Computed properties of LiAgCO3 (P21)

This crystal was built from Ag2CO3 (P21/m) by replacing 50% of the Ag by Li in an ordered pattern.

The geometry is from PBEsol (VASP, 520 eV cutoff) under symmetry constraints. Single-point runs followed with G0W0@PBE (VASP) and r2SCAN (Quantum ESPRESSO). Values from the machine-learned potential SevenNet-0 follow a separate relaxation.

Computing times, on virtual CPUs of a shared server
Method | k-points | One run
PBEsol (VASP) | 9×3×6 | not given
r2SCAN (Quantum ESPRESSO) | 9×3×6 | 3.1 min on 16 CPUs
HSE06@PBE (GPAW) | 5×2×3 | not given
G0W0@PBE (VASP) | 4×1×3 | not given
SevenNet-0 | n/a | under 1 s on 1 CPU
One run is the wall time to compute the 12-atom cell from scratch, at fixed geometry with those k-points, plus any analysis of its bands, orbitals and charges, which differs between methods.

The G0W0@PBE gap is rough, as its k-mesh is coarse. The formation energy's elemental references include diamond-cubic C.

data_LiAgCO3
_symmetry_space_group_name_H-M 'P21'
_symmetry_Int_Tables_number 4
_cell_length_a 3.137
_cell_length_b 9.042
_cell_length_c 4.847
_cell_angle_alpha 90
_cell_angle_beta 100.16
_cell_angle_gamma 90
loop_
_atom_site_label
_atom_site_fract_x
_atom_site_fract_y
_atom_site_fract_z
C1 0.1586 0.2487 0.2552
O1 0.2622 0.1379 0.4298
O2 0.9579 0.22 0.0039
O3 0.2501 0.3809 0.336
Li1 0.1781 0.5909 0.3172
Ag1 0.1884 0.9216 0.2273

Li has 4 O at 1.91 to 2.05 Å; C has 3 O at 1.27 to 1.31 Å.

Property | Method and value
Band gap (eV) | PBEsol gives 1.84, G0W0@PBE gives 3.81, r2SCAN gives 2.27
Formation energy (eV/atom) | PBEsol gives −1.345, SevenNet-0 gives −1.336
Volume per atom (Å³) | PBEsol gives 11.28, SevenNet-0 gives 12.26
Bulk modulus (GPa) | SevenNet-0 gives 31
Harmonic-mean electron mass (m_e) | PBEsol gives 0.957, r2SCAN gives 0.832

In PBEsol the gap is indirect; the valence edge is mainly Ag d and O p.

At 0 K, SevenNet-0 finds no imaginary vibration in a supercell of 48 atoms.